Orthorhombic Zn2Cd2SeTe3 from first principles

Zn2Cd2SeTe3 was derived from Mg2Cd2SeTe3 (Amm2; itself made from CdTe by substitution) by replacing Mg by Zn.

How was it computed?
Structure relaxed by r2SCAN in our DFT code. Also run on that structure: the hybrid HSE06 (VASP). Relaxed separately: PBEsol (our DFT code) and the machine-learned potential PET-MAD-S 1.6.

Computing times, on virtual CPUs of a shared AMD EPYC server
Method | k-points | One run
r2SCAN (our DFT code) | 6×4×4 | 71 s on 1 CPU
PBEsol (our DFT code) | 6×4×4 | 51 s on 1 CPU
GLLB-SC (GPAW) | 6×4×4 | not given
TASK (GPAW) | 6×4×4 | not given
N12-SX (VASP) | 3×2×2 | not given
HSE06 (VASP) | 3×2×2 | not given
PET-MAD-S 1.6 | n/a | under 1 s on 1 CPU
One run is the wall time to compute the 8-atom cell from scratch, at fixed geometry with those k-points, plus any analysis of its bands, orbitals and charges, which differs between methods.

Spin-orbit coupling is left out of the properties listed below, though the crystal holds Te.

Where are the atoms?
{"space_group": "Amm2 (No. 38)", "abc_angstrom": [4.376, 8.799, 12.551], "angles": [90, 90, 90], "sites": [["Zn", "2a", 0, 0, 0.9925], ["Zn", "2a", 0, 0, 0.4996], ["Se", "2b", 0.5, 0, 0.8872], ["Cd", "4e", 0.5, 0.2618, 0.2548], ["Te", "4d", 0, 0.2496, 0.1141], ["Te", "2b", 0.5, 0, 0.3827]]}

Cd has 1 Se at 2.67 and 3 Te at 2.81 Å.

What does the calculation predict?
Property | r2SCAN | HSE06 | PBEsol | PET-MAD-S 1.6
Band gap (eV) | 0.92 | 1.38 | 0.43 | n/a
Formation energy (eV/atom) | −0.595 | n/a | −0.422 | −0.619
Volume per atom (Å³) | 30.21 | n/a | 29.43 | 30.17
Bulk modulus (GPa) | n/a | n/a | 48 | 44
Harmonic-mean electron mass (m_e) | 0.108 | n/a | 0.064 | n/a
Harmonic-mean hole mass (m_e) | 0.22 | n/a | 0.14 | n/a
Shear modulus (GPa) | n/a | n/a | 18 | 18
Debye temperature from elasticity (K) | n/a | n/a | 194 | 194

In r2SCAN the gap is direct; the valence edge is mainly Te p.

What is known of its stability?
At 0 K, r2SCAN finds no imaginary vibration at the zone centre.